Relaxed structures: Ca2Ag

The outermost plane of Ca on both faces of a (10-10) film of Ca2Ag was replaced by Mg, Sr or La. The film has 9 atoms in its cell. They relaxed, at the in-plane lattice that an earlier step gave it.

A (10-10) film of Ca2Ag, about 7 Å thick, relaxed in PBEsol:
9
Lattice="8.164 0 0 0 4.5757 0 0 0 18.777" pbc="T T F"
Ca 6.183 0 6.606
Ca 2.93 2.288 7.399
Ag 8.066 2.288 7.372
Ca 0.706 0 9.389
Ag 3.924 0 9.389
Ca 5.915 2.288 9.389
Ca 2.93 2.288 11.378
Ag 8.066 2.288 11.405
Ca 6.183 0 12.171

A (10-10) film of Ca2Ag, about 7 Å thick, with Mg for the outermost Ca, relaxed in PBEsol:
9
Lattice="8.164 0 0 0 4.5757 0 0 0 18.565" pbc="T T F"
Mg 6.267 0 6.944
Ag 7.968 2.288 7.218
Ca 2.971 2.288 7.316
Ca 0.68 0 9.282
Ag 3.895 0 9.282
Ca 5.915 2.288 9.282
Ca 2.971 2.288 11.249
Ag 7.968 2.288 11.347
Mg 6.267 0 11.621

A (10-10) film of Ca2Ag, about 7 Å thick, with Sr for the outermost Ca, relaxed in PBEsol:
9
Lattice="8.164 0 0 0 4.5757 0 0 0 18.565" pbc="T T F"
Sr 6.197 0 6.251
Ca 2.91 2.288 7.284
Ag 8.102 2.288 7.309
Ca 0.7 0 9.282
Ag 3.885 0 9.282
Ca 5.899 2.288 9.282
Ca 2.91 2.288 11.281
Ag 8.102 2.288 11.256
Sr 6.197 0 12.314

A (10-10) film of Ca2Ag, about 7 Å thick, with La for the outermost Ca, relaxed in PBEsol:
9
Lattice="8.164 0 0 0 4.5757 0 0 0 18.565" pbc="T T F"
La 6.11 0 6.576
Ca 2.933 2.288 7.239
Ag 8.066 2.288 7.209
Ca 0.714 0 9.282
Ag 4.013 0 9.282
Ca 5.957 2.288 9.282
Ca 2.933 2.288 11.326
Ag 8.066 2.288 11.356
La 6.11 0 11.989
